Tetragonal Cu4NiAl5 from first principles

This crystal was modelled from Co4NiAl5 (P4/mmm) by replacing Co by Cu.

How was it computed?
We optimised the atoms and lattice with plane-wave r2SCAN in our DFT code, keeping the symmetry. For comparison we relaxed it with PBEsol (our DFT code) and the machine-learned potential PET-OMat-S.

Computing times, on virtual CPUs of a shared AMD EPYC server
Method | k-points | One run
r2SCAN (our DFT code) | 12×12×3 | 56 s on 1 CPU
r2SCAN (VASP) | 12×12×3 | not given
PBEsol (our DFT code) | 12×12×3 | 37 s on 1 CPU
MS1 (VASP) | 12×12×3 | not given
r2SCAN+rVV10 (our DFT code) | 12×12×3 | 41 s on 1 CPU
HSE06 (our DFT code) | 11×11×3 | 44 s on 8 CPUs
PET-OMat-S | n/a | under 1 s on 1 CPU
One run is the wall time to compute the 10-atom cell from scratch, at fixed geometry with those k-points, plus any analysis of its bands, orbitals and charges, which differs between methods.

The properties listed below are for a state with no moment on Ni. The density of states is a broadened average over interpolated bands, and can be 20% or more from the value at the Fermi level itself.

Where are the atoms?
The crystal is tetragonal, P4/mmm (No. 123), with a = 2.945 Å, c = 14.566 Å. Its sites are Al 1d (1/2, 1/2, 1/2), 2h (1/2, 1/2, 0.0938), 2h (1/2, 1/2, 0.2973); Cu 2g (0, 0, 0.1972), 2g (0, 0, 0.3992); Ni 1a (0, 0, 0).

What is known of its stability?
At 0 K, PBEsol finds no imaginary vibration at the zone centre, though PET-OMat-S finds a vibration that is very soft or unstable.

What does the calculation predict?
Property | r2SCAN | PBEsol | PET-OMat-S
Formation energy (eV/atom) | −0.296 | −0.284 | −0.276
Volume per atom (Å³) | 12.64 | 12.61 | 12.95
Bulk modulus (GPa) | n/a | 140 | 122
Density of states at E_F (states/eV per atom) | 0.21 | 0.23 | n/a
Highest phonon at Γ (cm⁻¹) | n/a | 366 | 335

It has no band gap in r2SCAN. It has none in HSE06 either. The force field EAM has no result, as it relaxes the crystal to another structure.